Magnetic moments of Sm6Co2Sn (Immm)

The starting structure is Materials Project mp-1209038.

VASP relaxed the atoms and the lattice in PBE, with PBE PAW potentials (Co, Sn_d, Sm_3), a 520 eV cutoff, Gaussian smearing of 0.1 eV and 4×4×4 k-points along the computed cell's own vectors. The spins are collinear and spin–orbit coupling is left out, so no moment has an orbital part. An atom's moment is the part within a sphere round it, so the atoms' moments needn't add up to the cell's.

Computing times, on virtual CPUs of a shared server
Method | k-points | Work | Runs | Total CPU time
PBE (VASP) | 4×4×4 | 1 cell of 18 atoms, relaxed | 4 | 6.2 h
A total includes any relaxation, mostly from another method's geometry, and further runs for band edges, spin states, other properties or references, whose cells and meshes can differ.

The 4f electrons of Sm are frozen in the core, as in Sm³⁺, so no computed moment includes theirs. By Hund's rules the free ion has 0.71 μB, from spin and orbit together, and a crystal's field can lower that. The PBE formation energy is against the pure elements, each relaxed by the same method, and has no fitted corrections. In a test on known compounds, such values lay typically 0.05 eV per atom from measured enthalpies, and over 0.18 in one case of ten. It doesn't show whether the crystal is stable against other compounds.

The crystal is orthorhombic (Immm). Its 18-atom cell in fractional coordinates:
a, b, c = 8.564, 8.564, 8.564 Å; α, β, γ = 112.27°, 109.17°, 107.01°
Co 0.1103 0.6103 0.5
Co 0.8897 0.3897 0.5
Co 0.3442 0 0.3442
Co 0.6558 0 0.6558
Sn 0.5 0.5 0
Sn 0 0 0
Sm 0.1836 0.2852 0.4688
Sm 0.8164 0.7148 0.5312
Sm 0.1836 0.7148 0.8984
Sm 0.8164 0.2852 0.1016
Sm 0.4398 0.235 0.2048
Sm 0.5602 0.765 0.7952
Sm 0.0302 0.235 0.7952
Sm 0.9698 0.765 0.2048
Sm 0.3238 0.6388 0.3149
Sm 0.6762 0.3612 0.6851
Sm 0.3238 0.0089 0.6851
Sm 0.6762 0.9911 0.3149

Spin moments in μB, without the 4f electrons of Sm, in the same order of atoms:
PBE: 0.00 0.00 0.00 0.00 0.00 0.00 0.00 0.00 0.00 0.00 0.00 0.00 0.00 0.00 0.00 0.00 0.00 0.00

Net spin moment of the 18-atom cell, without the 4f electrons of Sm: PBE gives 0.00 μB
Formation energy: PBE gives −0.270 eV/atom
Volume: PBE gives 26.80 Å³ per atom

In PBE the state given has no atom with a moment of 0.1 μB or more, and no gap or one of under 0.1 eV. Its spins started with sizes of 2.5 μB on Co. The crystal was first relaxed from a start with parallel spins, and two other patterns of signs were then tried at that geometry. Both ended with much the same moments as the first. An order that wasn't tried may lie lower. The relaxation kept the symmetry of the atoms and their starting spins. Any distortions of under 0.02 Å were then averaged out.